Relaxed structures: Co2NiSi6

The Co and Ni atoms of Co2NiSi6 were arranged in different patterns on the sites that they share. All patterns used one cell of 18 atoms with 6 of these sites, and the atoms and the lattice relaxed.

Co2NiSi6 (Fmmm), relaxed in PBE (GPAW):
{"group": "Fmmm", "cell": {"a": 5.38, "b": 5.382, "c": 16.185}, "sites": [["Co", "8i", 0, 0, 0.3343], ["Ni", "4a", 0, 0, 0], ["Si", "8f", 0.25, 0.25, 0.25], ["Si", "16j", 0.25, 0.25, 0.0851]]}

Co2NiSi6 (Cmmm), relaxed in PBE (GPAW):
{"group": "Cmmm", "cell": {"a": 5.385, "b": 16.174, "c": 5.378}, "sites": [["Co", "2a", 0, 0, 0], ["Co", "2c", 0, 0.5, 0.5], ["Co", "4j", 0, 0.1673, 0.5], ["Ni", "4i", 0, 0.333, 0], ["Si", "8m", 0.25, 0.25, 0.2534], ["Si", "16r", 0.2481, 0.0825, 0.252]]}

Co2NiSi6 (Cmcm), relaxed in PBE (GPAW):
{"group": "Cmcm", "cell": {"a": 5.383, "b": 16.167, "c": 5.383}, "sites": [["Co", "4c", 0, 0.2496, 0.25], ["Co", "4c", 0, 0.4171, 0.75], ["Ni", "4c", 0, 0.083, 0.75], ["Si", "8e", 0.2465, 0.5, 0], ["Si", "16h", 0.2477, 0.3324, 0.5019]]}
